Relaxed structures: Fe11Co2Pt2Ni

In Fe11Co2Pt2Ni, one Fe atom in 22 (site 5 of 7) was replaced by Ga or W. All runs used one cell of 32 atoms, in which the atoms and the lattice relaxed.

Ga substituting for Fe (site 5 of 7) in Fe11Co2Pt2Ni (Pmm2), 1 in 22, spin-polarized, relaxed in r2SCAN:
32
Lattice="-4.1008 5.8234 -0.0044 -4.1008 -5.8234 0.0044 -4.1008 -0.0061 8.2693" pbc="T T T"
Fe -6.145 -1.455 0.009
Fe -2.057 -1.455 0.009
Fe -8.202 -0.001 0.018
Fe -4.101 -4.253 2.063
Co -6.181 -2.933 2.08
Ga -4.101 -1.549 2.058
Pt -6.167 0.01 2.094
Pt -2.035 0.01 2.094
Fe -4.101 1.559 2.057
Co -6.121 2.891 2.076
Fe -4.101 4.27 2.06
Fe -6.147 -4.353 4.149
Fe -6.151 -1.485 4.132
Ni -8.202 -0.011 4.095
Ni -4.101 0.008 4.11
Fe -6.156 1.47 4.144
Fe -6.151 4.338 4.127
Fe -8.202 -2.914 4.16
Fe -8.202 2.896 4.182
Pt -6.153 -2.913 6.214
Fe -8.202 -1.364 6.21
Fe -4.101 -1.371 6.22
Co -10.252 -0.007 6.169
Co -6.152 -0.007 6.169
Fe -8.202 1.361 6.208
Fe -4.101 1.354 6.214
Pt -6.149 2.911 6.209
Fe -8.202 -2.935 8.218
Fe -8.202 2.911 8.245
Fe -8.202 0.02 8.266
Fe -10.251 1.446 8.262
Fe -6.153 1.446 8.262

Ga substituting for Fe (site 5 of 7) in Fe11Co2Pt2Ni (Pmm2), 1 in 22, spin-polarized, relaxed in PBEsol:
32
Lattice="-4.0387 5.7519 -0.0042 -4.0387 -5.7519 0.0042 -4.0387 -0.0059 8.1569" pbc="T T T"
Fe -6.056 -1.438 0.013
Fe -2.022 -1.438 0.013
Fe -8.077 -0.001 0.037
Fe -4.039 0.023 0.017
Fe -6.056 1.436 0
Fe -2.021 1.436 0
Fe -4.039 -4.189 2.021
Ga -4.039 -1.548 2.026
Fe -4.039 1.555 2.019
Fe -4.039 4.199 2.018
Co -6.089 -2.898 2.057
Pt -6.073 0.006 2.068
Pt -2.004 0.006 2.068
Co -6.027 2.853 2.053
Ni -8.077 -0.001 3.94
Ni -4.039 0 3.984
Fe -6.056 -4.314 4.114
Fe -8.077 -2.879 4.108
Fe -6.066 -1.451 4.101
Fe -6.06 1.438 4.11
Fe -8.077 2.861 4.129
Fe -6.05 4.301 4.097
Pt -6.063 -2.876 6.136
Fe -8.077 -1.313 6.108
Fe -4.039 -1.33 6.131
Co -10.098 -0.005 6.128
Co -6.056 -0.005 6.128
Fe -8.077 1.321 6.111
Fe -4.039 1.314 6.123
Pt -6.053 2.876 6.132
Fe -8.077 -2.893 8.091
Fe -8.077 2.873 8.115

W substituting for Fe (site 5 of 7) in Fe11Co2Pt2Ni (Pmm2), 1 in 22, spin-polarized, relaxed in r2SCAN:
32
Lattice="-4.1387 5.8065 -0.0008 -4.1387 -5.8065 0.0008 -4.1387 -0.001 8.2758" pbc="T T T"
Fe -8.277 -0.002 0.015
Fe -4.139 0.013 0.002
Fe -4.139 -4.186 2.051
Co -6.242 -2.927 2.069
W -4.139 -1.458 2.098
Pt -6.326 0.016 2.057
Pt -1.951 0.016 2.057
Fe -4.139 1.462 2.103
Co -6.175 2.879 2.068
Fe -4.139 4.192 2.054
Fe -6.224 -4.358 4.129
Fe -6.206 -1.451 4.125
Ni -8.277 0.006 4.053
Fe -6.192 1.449 4.128
Fe -6.21 4.356 4.124
Fe -8.277 2.908 4.165
Fe -4.139 2.887 4.159
Ni -4.139 -0.003 4.294
Pt -6.208 -2.904 6.196
Fe -8.277 -1.354 6.197
Co -10.345 -0.002 6.182
Co -6.21 -0.002 6.182
Fe -8.277 1.356 6.194
Pt -6.208 2.902 6.195
Fe -4.139 -1.379 6.257
Fe -4.139 1.377 6.259
Fe -8.277 -2.877 8.253
Fe -10.356 -1.454 8.262
Fe -6.199 -1.454 8.262
Fe -10.353 1.455 8.258
Fe -6.202 1.455 8.258
Fe -8.277 2.87 8.259

W substituting for Fe (site 5 of 7) in Fe11Co2Pt2Ni (Pmm2), 1 in 22, spin-polarized, relaxed in PBEsol (doubtful: it relaxed to a cell whose proportions differ from the given one's by over 8%):
32
Lattice="-3.9037 6.2241 0.0079 -3.9037 -6.2241 -0.0079 -3.9037 0.0112 7.8094" pbc="T T T"
Fe -7.807 -0.012 0.037
Fe -3.904 -0.005 0.015
Fe -5.865 -1.558 0.097
Fe -1.942 -1.558 0.097
Fe -3.904 -4.487 1.945
Co -5.891 -3.242 1.934
Fe -3.904 1.688 1.942
Co -5.821 2.982 1.942
W -3.904 -1.672 1.99
Pt -5.884 0.134 2.003
Pt -1.924 0.134 2.003
Fe -3.904 4.547 1.981
Fe -5.849 -1.638 3.759
Ni -7.807 0.01 3.844
Fe -5.862 4.586 3.767
Ni -3.904 0.084 3.87
Fe -3.904 3.091 3.943
Fe -5.845 -4.631 4.015
Fe -5.866 1.593 4.022
Fe -7.807 3.081 3.973
Fe -7.807 -1.409 5.842
Fe -3.904 -1.406 5.847
Co -9.762 -0.074 5.796
Co -5.853 -0.074 5.796
Pt -5.856 -2.987 5.874
Fe -7.807 1.435 5.875
Fe -3.904 1.45 5.892
Pt -5.855 3.237 5.882
Fe -9.76 1.538 7.713
Fe -5.855 1.538 7.713
Fe -7.807 -3.094 7.765
Fe -7.807 3.125 7.786
